Relaxed structures: ZnWO4

In ZnWO4, one Zn atom in 4 was replaced by V, Re or Ir. All runs used one cell of 24 atoms, in which the atoms and the lattice relaxed.

ZnWO4 (P2/c), relaxed in r2SCAN (VASP):
{"group": "P2/c", "cell": {"a": 4.682, "b": 5.73, "c": 4.935, "beta": 90.65}, "sites": [["O", "4g", 0.243, 0.1237, 0.0972], ["O", "4g", 0.283, 0.3938, 0.5647], ["W", "2f", 0.5, 0.3184, 0.25], ["Zn", "2e", 0, 0.1783, 0.75]]}

V substituting for Zn in ZnWO4 (P2/c), 1 in 4, spin-polarized, relaxed in r2SCAN (VASP):
24
Lattice="-4.6339 0 -4.9653 4.7153 0 -4.9445 4.6746 -5.7167 0.0104" pbc="T T T"
W 2.409 -3.878 -8.666
Zn 0.07 -1.014 -8.681
O 3.602 -4.987 -7.881
O 3.412 -2.239 -7.759
O 1.374 -3.456 -7.102
O 1.198 -0.679 -6.922
V 4.725 -4.844 -6.183
W 2.399 -1.834 -6.187
O -1.096 -0.679 -5.466
O 3.585 -0.707 -5.429
O -1.273 -3.456 -5.285
O 3.403 -3.474 -5.284
O 1.361 -2.244 -4.626
O 6.039 -2.239 -4.607
O 1.167 -5.009 -4.46
O 5.849 -4.987 -4.486
W 2.368 -3.889 -3.711
Zn 0.032 -1.014 -3.706
O 3.568 -5.009 -2.962
O 3.374 -2.244 -2.796
O 1.333 -3.474 -2.138
O 1.15 -0.707 -1.993
Zn 4.685 -4.701 -1.228
W 2.337 -1.834 -1.235

V substituting for Zn in ZnWO4 (P2/c), 1 in 4, spin-polarized, relaxed in PBEsol (VASP):
24
Lattice="-4.6064 0 -4.9643 4.6821 0 -4.9387 4.6442 -5.6834 0.0128" pbc="T T T"
W 2.388 -3.839 -8.659
Zn 0.063 -0.987 -8.664
O 3.589 -4.935 -7.83
O 3.385 -2.22 -7.768
O 1.348 -3.431 -7.092
O 1.178 -0.647 -6.883
V 4.692 -4.828 -6.177
W 2.38 -1.842 -6.183
O -1.083 -0.647 -5.496
O 3.566 -0.708 -5.416
O 3.393 -3.481 -5.302
O -1.254 -3.431 -5.287
O 1.349 -2.241 -4.612
O 5.998 -2.22 -4.585
O 5.794 -4.935 -4.523
O 1.146 -4.992 -4.449
W 2.351 -3.86 -3.707
Zn 0.032 -0.987 -3.715
O 3.555 -4.992 -2.966
O 3.352 -2.241 -2.802
O 1.308 -3.481 -2.113
O 1.135 -0.708 -1.999
Zn 4.654 -4.703 -1.225
W 2.321 -1.842 -1.231

V substituting for Zn in ZnWO4 (P2/c), 1 in 4, spin-polarized, relaxed in N12 (VASP):
24
Lattice="-4.6063 0 -4.9388 4.6746 0 -4.9064 4.6404 -5.6826 0.0162" pbc="T T T"
W 2.38 -3.849 -8.606
Zn 0.06 -1.005 -8.618
O 3.571 -4.93 -7.796
O 3.364 -2.216 -7.711
O 1.354 -3.433 -7.055
O 1.178 -0.657 -6.842
V 4.683 -4.822 -6.137
W 2.372 -1.826 -6.143
O -1.092 -0.657 -5.464
O 3.554 -0.717 -5.385
O 3.374 -3.477 -5.256
O -1.269 -3.433 -5.251
O 1.352 -2.237 -4.591
O 6.002 -2.216 -4.563
O 5.795 -4.93 -4.478
O 1.15 -4.984 -4.421
W 2.346 -3.872 -3.684
Zn 0.025 -1.005 -3.689
O 3.542 -4.984 -2.946
O 3.339 -2.237 -2.777
O 1.318 -3.477 -2.112
O 1.138 -0.717 -1.983
Zn 4.649 -4.683 -1.214
W 2.32 -1.826 -1.224

Re substituting for Zn in ZnWO4 (P2/c), 1 in 4, spin-polarized, relaxed in r2SCAN (VASP):
24
Lattice="-4.637 0 -5.0299 4.6812 0 -4.9763 4.6591 -5.7088 0.0268" pbc="T T T"
Zn 0.011 -1.01 -8.785
W 2.368 -3.828 -8.742
O 3.584 -4.948 -7.901
O 3.384 -2.239 -7.843
O 1.346 -3.448 -7.148
O 1.163 -0.673 -6.98
Re 4.687 -4.881 -6.227
W 2.392 -1.857 -6.243
O -1.108 -0.673 -5.528
O 3.554 -0.703 -5.476
O -1.291 -3.448 -5.359
O 3.411 -3.477 -5.348
O 1.36 -2.248 -4.66
O 5.789 -4.948 -4.553
O 5.99 -2.239 -4.611
O 1.146 -5.004 -4.497
W 2.346 -3.886 -3.739
Zn 0.044 -1.01 -3.723
O 3.547 -5.004 -2.981
O 3.333 -2.248 -2.818
O 1.281 -3.477 -2.13
O 1.138 -0.703 -2.002
Zn 4.665 -4.698 -1.224
W 2.301 -1.857 -1.235

Re substituting for Zn in ZnWO4 (P2/c), 1 in 4, spin-polarized, relaxed in PBEsol (VASP):
24
Lattice="-4.6304 0 -5.0381 4.6523 0 -4.9639 4.6413 -5.6928 0.0371" pbc="T T T"
Zn -0.021 -0.996 -8.793
W 2.34 -3.809 -8.733
O 3.546 -4.903 -7.859
O 3.351 -2.229 -7.858
O 1.31 -3.439 -7.131
O 1.168 -0.643 -6.915
Re 4.655 -4.871 -6.214
W 2.364 -1.879 -6.244
O -1.141 -0.643 -5.587
O 3.538 -0.716 -5.472
O -1.282 -3.439 -5.372
O 3.394 -3.48 -5.347
O 5.764 -4.903 -4.569
O 1.338 -2.241 -4.645
O 5.959 -2.229 -4.57
O 1.119 -4.997 -4.469
W 2.329 -3.863 -3.732
Zn 0.049 -0.996 -3.71
O 3.539 -4.997 -2.996
O 3.32 -2.241 -2.819
O 1.264 -3.48 -2.117
O 1.12 -0.716 -1.992
Zn 4.644 -4.725 -1.213
W 2.294 -1.879 -1.221

Re substituting for Zn in ZnWO4 (P2/c), 1 in 4, spin-polarized, relaxed in N12 (VASP):
24
Lattice="-4.6279 0 -5.011 4.6498 0 -4.9372 4.6388 -5.6793 0.0369" pbc="T T T"
Zn -0.02 -1.016 -8.752
W 2.339 -3.808 -8.686
O 3.538 -4.882 -7.817
O 3.335 -2.217 -7.809
O 1.318 -3.43 -7.1
O 1.172 -0.636 -6.861
Re 4.653 -4.858 -6.181
W 2.36 -1.86 -6.208
O -1.145 -0.636 -5.575
O 3.535 -0.723 -5.444
O 3.378 -3.479 -5.312
O -1.291 -3.43 -5.335
O 1.346 -2.236 -4.625
O 5.97 -2.217 -4.552
O 5.767 -4.882 -4.544
O 1.124 -4.982 -4.439
W 2.328 -3.868 -3.712
Zn 0.048 -1.016 -3.684
O 3.532 -4.982 -2.986
O 3.31 -2.236 -2.799
O 1.277 -3.479 -2.112
O 1.12 -0.723 -1.98
Zn 4.642 -4.697 -1.207
W 2.295 -1.86 -1.216

Ir substituting for Zn in ZnWO4 (P2/c), 1 in 4, spin-polarized, relaxed in r2SCAN (VASP):
24
Lattice="-4.5985 0 -4.984 4.705 0 -4.9873 4.6517 -5.7104 -0.0016" pbc="T T T"
Zn 0.088 -1.006 -8.764
W 2.419 -3.837 -8.726
O 3.622 -4.996 -7.952
O 3.418 -2.248 -7.815
O 1.386 -3.453 -7.149
O 1.201 -0.681 -7.012
Ir 4.718 -4.874 -6.234
W 2.406 -1.846 -6.223
O -1.068 -0.681 -5.452
O 3.59 -0.695 -5.49
O -1.253 -3.453 -5.316
O 3.426 -3.475 -5.333
O 1.37 -2.237 -4.657
O 6.018 -2.248 -4.653
O 1.177 -4.988 -4.499
O 5.815 -4.996 -4.516
W 2.366 -3.869 -3.74
Zn 0.046 -1.006 -3.7
O 3.554 -4.988 -2.981
O 3.361 -2.237 -2.823
O 1.306 -3.475 -2.147
O 1.142 -0.695 -1.99
W 2.326 -1.846 -1.257
Zn 4.665 -4.697 -1.248

Ir substituting for Zn in ZnWO4 (P2/c), 1 in 4, spin-polarized, relaxed in PBEsol (VASP) (doubtful):
24
Lattice="-4.58 0 -4.9792 4.6845 0 -4.981 4.6322 -5.69 -0.0009" pbc="T T T"
Zn 0.094 -0.989 -8.754
W 2.408 -3.816 -8.716
O 3.61 -4.976 -7.927
O 3.401 -2.241 -7.811
O 1.374 -3.439 -7.131
O 1.196 -0.665 -6.988
Ir 4.698 -4.856 -6.226
W 2.393 -1.854 -6.215
O -1.065 -0.665 -5.462
O 3.58 -0.7 -5.48
O 3.419 -3.477 -5.344
O -1.243 -3.439 -5.319
O 1.357 -2.227 -4.64
O 5.994 -2.241 -4.641
O 1.168 -4.969 -4.489
O 5.785 -4.976 -4.525
W 2.355 -3.834 -3.735
Zn 0.036 -0.989 -3.696
O 3.543 -4.969 -2.982
O 3.353 -2.227 -2.831
O 1.292 -3.477 -2.127
O 1.131 -0.7 -1.991
W 2.318 -1.854 -1.256
Zn 4.645 -4.699 -1.246

Ir substituting for Zn in ZnWO4 (P2/c), 1 in 4, spin-polarized, relaxed in N12 (VASP) (doubtful):
24
Lattice="-4.5805 0 -4.9553 4.6788 0 -4.9513 4.6297 -5.6829 0.002" pbc="T T T"
W 2.401 -3.822 -8.667
Zn 0.09 -1.004 -8.706
O 3.598 -4.963 -7.89
O 3.384 -2.234 -7.761
O 1.379 -3.436 -7.1
O 1.196 -0.671 -6.947
Ir 4.691 -4.85 -6.19
W 2.389 -1.838 -6.18
O 3.571 -0.706 -5.452
O -1.073 -0.671 -5.436
O 3.401 -3.471 -5.305
O -1.256 -3.436 -5.283
O 1.366 -2.223 -4.623
O 5.998 -2.234 -4.618
O 1.17 -4.956 -4.462
O 5.784 -4.963 -4.489
W 2.352 -3.845 -3.714
Zn 0.033 -1.004 -3.677
O 3.533 -4.956 -2.966
O 3.337 -2.223 -2.805
O 1.303 -3.471 -2.123
O 1.132 -0.706 -1.975
Zn 4.642 -4.674 -1.236
W 2.314 -1.838 -1.248
